Magnetic moments of LiMnCrF6 (P42nm)

The starting structure is that of LiMnVF6 (P42nm), with Mn replaced by Cr, and V replaced by Mn.

Method
VASP relaxed the atoms and the lattice in PBE+U, with PBE PAW potentials (Li_sv, F, Cr_pv, Mn_pv), a 520 eV cutoff, Gaussian smearing of 0.05 eV, U = 3.7 eV on Cr d, U = 3.9 eV on Mn d and 5×5×3 k-points along the computed cell's own vectors. r2SCAN was run once at that geometry, with no U, from the same starting spins. Its potential for Cr has the 3p shell in the core. The spins are collinear and spin–orbit coupling is left out, so no moment has an orbital part. An atom's moment is the part within a sphere round it, so the atoms' moments needn't add up to the cell's. In a test, such moments on V to Ni lay typically 0.2 to 0.4 μB from measured ordered moments. In a test, a search of spin orders like the one below ended with antiparallel spins for three in four known antiferromagnets, and with parallel ones for seven in eight ferromagnets.

Computing times, on virtual CPUs of a shared Intel Xeon server
Method | k-points | Work | Runs | Total CPU time
PBE+U (VASP) | 5×5×3 | 1 cell of 18 atoms, relaxed | 4 | 39 min
r2SCAN (VASP) | 5×5×3 | 1 cell of 18 atoms, fixed geometry | 1 | 27 min
A total includes any relaxation, mostly from another method's geometry, and further runs for band edges, spin states, other properties or references, whose cells and meshes can differ.

The PBE+U formation energy is against the pure elements, each relaxed by the same method but with no U on Cr or Mn. It includes the fitted corrections of Wang et al. (2021) that the Materials Project uses: −0.462 eV for each F, −1.999 eV for each Cr and −1.668 eV for each Mn. In a test on known compounds, such values lay typically 0.05 eV per atom from measured enthalpies, and over 0.18 in one case of ten. It doesn't show whether the crystal is stable against other compounds.

Structure
The crystal is tetragonal (P42nm). Its 18-atom cell in JSON:
{"lattice_angstrom": [[4.8006, 0.0, 0.0], [0.0, 4.8006, 0.0], [0.0, 0.0, 9.454]], "species": ["Li", "Li", "F", "F", "F", "F", "F", "F", "F", "F", "F", "F", "F", "F", "Cr", "Cr", "Mn", "Mn"], "fractional": [[0.5, 0.5, 0.8333], [0.0, 0.0, 0.3333], [0.2112, 0.7888, 0.497], [0.7888, 0.2112, 0.497], [0.7112, 0.7112, 0.997], [0.2888, 0.2888, 0.997], [0.193, 0.807, 0.8457], [0.807, 0.193, 0.8457], [0.693, 0.693, 0.3457], [0.307, 0.307, 0.3457], [0.8124, 0.1876, 0.1569], [0.1876, 0.8124, 0.1569], [0.3124, 0.3124, 0.6569], [0.6876, 0.6876, 0.6569], [0.5, 0.5, 0.4998], [0.0, 0.0, 0.9998], [0.5, 0.5, 0.1637], [0.0, 0.0, 0.6637]]}

Spin moments in μB, in the same order of atoms:
PBE+U: 0.00 0.00 0.02 0.02 0.02 0.02 0.02 0.02 0.02 0.02 0.02 0.02 0.02 0.02 2.95 2.95 4.68 4.68
r2SCAN: 0.00 0.00 0.03 0.03 0.03 0.03 0.03 0.03 0.03 0.03 0.03 0.03 0.03 0.03 2.93 2.93 4.61 4.61

Results
Net spin moment of the 18-atom cell: PBE+U gives 16.00 μB, r2SCAN gives 16.00 μB
Formation energy: PBE+U gives −3.082 eV/atom
Volume: PBE+U gives 12.10 Å³ per atom

In PBE+U the state given has parallel spins, and a gap at the computed k-points. Its spins started with sizes of 4 μB on Cr and 5 μB on Mn. The crystal was first relaxed from a start with parallel spins, and two other patterns of signs were then tried at that geometry. The first state is the one given. The nearest other had antiparallel spins that cancel, and lay 5 meV per atom of Cr or Mn above it. So small a difference leaves the true order open. The relaxation kept the symmetry of the atoms and their starting spins. Any distortions of under 0.02 Å were then averaged out.